Relaxed structures: Zr2Fe2In

In Zr2Fe2In, one Zr atom in 12 was replaced by Na, Ti or Ta. All runs used one cell of 30 atoms, in which the atoms and the lattice relaxed.

Zr2Fe2In (P4/mbm), spin-polarized, relaxed in r2SCAN:
{"group": "P4/mbm", "cell": {"a": 7.243, "c": 3.449}, "sites": [["Fe", "4h", 0.1103, 0.3897, 0.5], ["In", "2b", 0, 0, 0.5], ["Zr", "4g", 0.1766, 0.6766, 0]]}

Zr2Fe2In (P4/mbm), spin-polarized, relaxed in r2SCAN+rVV10:
{"group": "P4/mbm", "cell": {"a": 7.216, "c": 3.434}, "sites": [["Fe", "4h", 0.1105, 0.3895, 0.5], ["In", "2b", 0, 0, 0.5], ["Zr", "4g", 0.1771, 0.6771, 0]]}

Zr2Fe2In (P4/mbm), spin-polarized, relaxed in HSE12s (doubtful):
{"group": "P4/mbm", "cell": {"a": 7.341, "c": 3.63}, "sites": [["Fe", "4h", 0.1213, 0.3787, 0.5], ["In", "2b", 0, 0, 0.5], ["Zr", "4g", 0.1646, 0.6646, 0]]}

Zr2Fe2In (P4/mbm), spin-polarized, relaxed in HSE06:
{"group": "P4/mbm", "cell": {"a": 7.316, "c": 3.478}, "sites": [["Fe", "4h", 0.1115, 0.3885, 0.5], ["In", "2b", 0, 0, 0.5], ["Zr", "4g", 0.1725, 0.6725, 0]]}

Na substituting for Zr in Zr2Fe2In (P4/mbm), 1 in 12, spin-polarized, relaxed in r2SCAN:
{"group": "Amm2", "cell": {"a": 10.484, "b": 10.183, "c": 10.256}, "sites": [["Fe", "2b", 0.5, 0, 0.1093], ["Fe", "2b", 0.5, 0, 0.8875], ["Fe", "4c", 0.1642, 0, 0.1115], ["Fe", "4c", 0.1704, 0, 0.8909], ["Fe", "4e", 0.5, 0.1109, 0.5001], ["Fe", "8f", 0.171, 0.1144, 0.4961], ["In", "4e", 0.5, 0.2494, 0.2498], ["In", "8f", 0.1683, 0.2486, 0.7501], ["Na", "2a", 0, 0, 0.6812], ["Zr", "2a", 0, 0, 0.322], ["Zr", "4c", 0.3348, 0, 0.3256], ["Zr", "4c", 0.3357, 0, 0.6754], ["Zr", "4d", 0, 0.1777, 0.0044], ["Zr", "8f", 0.335, 0.1757, 0]]}

Na substituting for Zr in Zr2Fe2In (P4/mbm), 1 in 12, spin-polarized, relaxed in PBEsol:
{"group": "Amm2", "cell": {"a": 10.31, "b": 9.913, "c": 10.03}, "sites": [["Fe", "2b", 0.5, 0, 0.1115], ["Fe", "2b", 0.5, 0, 0.8883], ["Fe", "4c", 0.165, 0, 0.114], ["Fe", "4c", 0.1692, 0, 0.895], ["Fe", "4e", 0.5, 0.1112, 0.5002], ["Fe", "8f", 0.1734, 0.1128, 0.4963], ["In", "4e", 0.5, 0.2498, 0.2499], ["In", "8f", 0.1664, 0.2482, 0.7494], ["Na", "2a", 0, 0, 0.6805], ["Zr", "2a", 0, 0, 0.3215], ["Zr", "4c", 0.3342, 0, 0.3197], ["Zr", "4c", 0.335, 0, 0.6796], ["Zr", "4d", 0, 0.1812, 0.0002], ["Zr", "8f", 0.3342, 0.1802, 0.9995]]}

Na substituting for Zr in Zr2Fe2In (P4/mbm), 1 in 12, spin-polarized, relaxed in r2SCAN+rVV10:
{"group": "Amm2", "cell": {"a": 10.434, "b": 10.145, "c": 10.215}, "sites": [["Fe", "2b", 0.5, 0, 0.1095], ["Fe", "2b", 0.5, 0, 0.8873], ["Fe", "4c", 0.1645, 0, 0.1115], ["Fe", "4c", 0.1699, 0, 0.8905], ["Fe", "4e", 0.5, 0.111, 0.5001], ["Fe", "8f", 0.1705, 0.1144, 0.4964], ["In", "4e", 0.5, 0.2494, 0.2499], ["In", "8f", 0.1681, 0.2485, 0.7501], ["Na", "2a", 0, 0, 0.6813], ["Zr", "2a", 0, 0, 0.3217], ["Zr", "4c", 0.3346, 0, 0.3253], ["Zr", "4c", 0.3356, 0, 0.6759], ["Zr", "4d", 0, 0.1781, 0.0041], ["Zr", "8f", 0.3349, 0.1761, 0]]}

Na substituting for Zr in Zr2Fe2In (P4/mbm), 1 in 12, spin-polarized, relaxed in HSE12s (doubtful):
{"group": "Amm2", "cell": {"a": 10.919, "b": 10.413, "c": 10.419}, "sites": [["Fe", "2b", 0.5, 0, 0.1203], ["Fe", "2b", 0.5, 0, 0.8783], ["Fe", "4c", 0.1678, 0, 0.8794], ["Fe", "4c", 0.1711, 0, 0.1218], ["Fe", "4e", 0.5, 0.1212, 0.5002], ["Fe", "8f", 0.1673, 0.1253, 0.4951], ["In", "4e", 0.5, 0.2487, 0.2498], ["In", "8f", 0.1738, 0.2497, 0.7492], ["Na", "2a", 0, 0, 0.6745], ["Zr", "2a", 0, 0, 0.3281], ["Zr", "4c", 0.3353, 0, 0.3388], ["Zr", "4c", 0.3359, 0, 0.6657], ["Zr", "4d", 0, 0.1628, 0.0072], ["Zr", "8f", 0.3341, 0.1653, 0.999]]}

Na substituting for Zr in Zr2Fe2In (P4/mbm), 1 in 12, spin-polarized, relaxed in HSE06 (doubtful):
{"group": "Amm2", "cell": {"a": 10.782, "b": 10.265, "c": 10.297}, "sites": [["Fe", "2b", 0.5, 0, 0.1115], ["Fe", "2b", 0.5, 0, 0.8802], ["Fe", "4c", 0.1661, 0, 0.8827], ["Fe", "4c", 0.1683, 0, 0.121], ["Fe", "4e", 0.5, 0.1196, 0.501], ["Fe", "8f", 0.1695, 0.1181, 0.4963], ["In", "4e", 0.5, 0.249, 0.2494], ["In", "8f", 0.1708, 0.2489, 0.7494], ["Na", "2a", 0, 0, 0.6747], ["Zr", "2a", 0, 0, 0.3278], ["Zr", "4c", 0.3349, 0, 0.667], ["Zr", "4c", 0.3388, 0, 0.3342], ["Zr", "4d", 0, 0.1678, 0.0069], ["Zr", "8f", 0.3335, 0.1667, 0.9997]]}

Ti substituting for Zr in Zr2Fe2In (P4/mbm), 1 in 12, spin-polarized, relaxed in r2SCAN (doubtful):
{"group": "Amm2", "cell": {"a": 10.273, "b": 10.249, "c": 10.204}, "sites": [["Fe", "2b", 0.5, 0, 0.1108], ["Fe", "2b", 0.5, 0, 0.8895], ["Fe", "4c", 0.1598, 0, 0.8847], ["Fe", "4c", 0.1685, 0, 0.1078], ["Fe", "4e", 0.5, 0.1102, 0.5006], ["Fe", "8f", 0.1604, 0.1096, 0.5036], ["In", "4e", 0.5, 0.2497, 0.2503], ["In", "8f", 0.1646, 0.2489, 0.7498], ["Ti", "2a", 0, 0, 0.6738], ["Zr", "2a", 0, 0, 0.321], ["Zr", "4c", 0.3313, 0, 0.6773], ["Zr", "4c", 0.3318, 0, 0.3253], ["Zr", "4d", 0, 0.1762, 0.9994], ["Zr", "8f", 0.3323, 0.1766, 0.0001]]}

Ti substituting for Zr in Zr2Fe2In (P4/mbm), 1 in 12, spin-polarized, relaxed in PBEsol:
{"group": "Amm2", "cell": {"a": 10.062, "b": 10.025, "c": 9.993}, "sites": [["Fe", "2b", 0.5, 0, 0.111], ["Fe", "2b", 0.5, 0, 0.8885], ["Fe", "4c", 0.1586, 0, 0.8835], ["Fe", "4c", 0.1707, 0, 0.1085], ["Fe", "4e", 0.5, 0.1109, 0.5008], ["Fe", "8f", 0.1584, 0.1098, 0.5032], ["In", "4e", 0.5, 0.2499, 0.2504], ["In", "8f", 0.1644, 0.2486, 0.7499], ["Ti", "2a", 0, 0, 0.6789], ["Zr", "2a", 0, 0, 0.3156], ["Zr", "4c", 0.3304, 0, 0.6807], ["Zr", "4c", 0.3318, 0, 0.3223], ["Zr", "4d", 0, 0.1786, 0], ["Zr", "8f", 0.3322, 0.1804, 0.0003]]}

Ti substituting for Zr in Zr2Fe2In (P4/mbm), 1 in 12, spin-polarized, relaxed in r2SCAN+rVV10 (doubtful):
{"group": "Amm2", "cell": {"a": 10.229, "b": 10.208, "c": 10.165}, "sites": [["Fe", "2b", 0.5, 0, 0.111], ["Fe", "2b", 0.5, 0, 0.8893], ["Fe", "4c", 0.1597, 0, 0.8845], ["Fe", "4c", 0.1686, 0, 0.108], ["Fe", "4e", 0.5, 0.1105, 0.5006], ["Fe", "8f", 0.1603, 0.1098, 0.5036], ["In", "4e", 0.5, 0.2497, 0.2503], ["In", "8f", 0.1646, 0.2489, 0.7498], ["Ti", "2a", 0, 0, 0.6744], ["Zr", "2a", 0, 0, 0.3204], ["Zr", "4c", 0.3313, 0, 0.6778], ["Zr", "4c", 0.3318, 0, 0.3249], ["Zr", "4d", 0, 0.1767, 0.9995], ["Zr", "8f", 0.3323, 0.1771, 0.0001]]}

Ta substituting for Zr in Zr2Fe2In (P4/mbm), 1 in 12, spin-polarized, relaxed in r2SCAN:
{"group": "Amm2", "cell": {"a": 10.303, "b": 10.234, "c": 10.185}, "sites": [["Fe", "2b", 0.5, 0, 0.1114], ["Fe", "2b", 0.5, 0, 0.8895], ["Fe", "4c", 0.1593, 0, 0.8839], ["Fe", "4c", 0.169, 0, 0.1081], ["Fe", "4e", 0.5, 0.1107, 0.5006], ["Fe", "8f", 0.16, 0.1103, 0.5037], ["In", "4e", 0.5, 0.2498, 0.2501], ["In", "8f", 0.1646, 0.2497, 0.7501], ["Ta", "2a", 0, 0, 0.6734], ["Zr", "2a", 0, 0, 0.3222], ["Zr", "4c", 0.3312, 0, 0.6771], ["Zr", "4c", 0.3317, 0, 0.3254], ["Zr", "4d", 0, 0.1754, 0.9992], ["Zr", "8f", 0.3321, 0.1766, 0.9999]]}

Ta substituting for Zr in Zr2Fe2In (P4/mbm), 1 in 12, spin-polarized, relaxed in PBEsol:
{"group": "Amm2", "cell": {"a": 10.053, "b": 10.043, "c": 9.995}, "sites": [["Fe", "2b", 0.5, 0, 0.1113], ["Fe", "2b", 0.5, 0, 0.8885], ["Fe", "4c", 0.1609, 0, 0.8831], ["Fe", "4c", 0.1703, 0, 0.1087], ["Fe", "4e", 0.5, 0.1111, 0.5005], ["Fe", "8f", 0.1585, 0.1106, 0.503], ["In", "4e", 0.5, 0.2498, 0.7503], ["In", "8f", 0.1649, 0.2495, 0.7504], ["Ta", "2a", 0, 0, 0.6785], ["Zr", "2a", 0, 0, 0.3165], ["Zr", "4c", 0.3305, 0, 0.6804], ["Zr", "4c", 0.3321, 0, 0.3218], ["Zr", "4d", 0, 0.1778, 0.0003], ["Zr", "8f", 0.3322, 0.1805, 0.0003]]}

Ta substituting for Zr in Zr2Fe2In (P4/mbm), 1 in 12, spin-polarized, relaxed in r2SCAN+rVV10:
{"group": "Amm2", "cell": {"a": 10.257, "b": 10.194, "c": 10.148}, "sites": [["Fe", "2b", 0.5, 0, 0.1116], ["Fe", "2b", 0.5, 0, 0.8893], ["Fe", "4c", 0.1595, 0, 0.8839], ["Fe", "4c", 0.169, 0, 0.1083], ["Fe", "4e", 0.5, 0.1109, 0.5006], ["Fe", "8f", 0.16, 0.1104, 0.5036], ["In", "4e", 0.5, 0.2498, 0.2501], ["In", "8f", 0.1645, 0.2497, 0.7501], ["Ta", "2a", 0, 0, 0.674], ["Zr", "2a", 0, 0, 0.3217], ["Zr", "4c", 0.3312, 0, 0.6775], ["Zr", "4c", 0.3317, 0, 0.3249], ["Zr", "4d", 0, 0.1759, 0.9992], ["Zr", "8f", 0.3321, 0.1772, 0.9999]]}

Ta substituting for Zr in Zr2Fe2In (P4/mbm), 1 in 12, spin-polarized, relaxed in HSE12s (doubtful):
{"group": "Amm2", "cell": {"a": 10.819, "b": 10.381, "c": 10.33}, "sites": [["Fe", "2b", 0.5, 0, 0.1214], ["Fe", "2b", 0.5, 0, 0.8783], ["Fe", "4c", 0.1611, 0, 0.8745], ["Fe", "4c", 0.1664, 0, 0.1197], ["Fe", "4e", 0.5, 0.1213, 0.5002], ["Fe", "8f", 0.1622, 0.1209, 0.504], ["In", "4e", 0.5, 0.2497, 0.2498], ["In", "8f", 0.1635, 0.2496, 0.2505], ["Ta", "2a", 0, 0, 0.6616], ["Zr", "2a", 0, 0, 0.3337], ["Zr", "4c", 0.3315, 0, 0.3364], ["Zr", "4c", 0.3319, 0, 0.6654], ["Zr", "4d", 0, 0.1655, 0.9998], ["Zr", "8f", 0.3315, 0.1652, 0.9988]]}

Ta substituting for Zr in Zr2Fe2In (P4/mbm), 1 in 12, spin-polarized, relaxed in HSE06 (doubtful):
{"group": "Amm2", "cell": {"a": 10.588, "b": 10.269, "c": 10.251}, "sites": [["Fe", "2b", 0.5, 0, 0.1201], ["Fe", "2b", 0.5, 0, 0.8816], ["Fe", "4c", 0.1599, 0, 0.8787], ["Fe", "4c", 0.1686, 0, 0.1108], ["Fe", "4e", 0.5, 0.119, 0.4978], ["Fe", "8f", 0.1598, 0.1123, 0.5043], ["In", "4e", 0.5, 0.2499, 0.7495], ["In", "8f", 0.1635, 0.2499, 0.2509], ["Ta", "2a", 0, 0, 0.6686], ["Zr", "2a", 0, 0, 0.3288], ["Zr", "4c", 0.3274, 0, 0.3322], ["Zr", "4c", 0.3318, 0, 0.6674], ["Zr", "4d", 0, 0.1698, 0.0024], ["Zr", "8f", 0.3299, 0.1686, 0.0006]]}
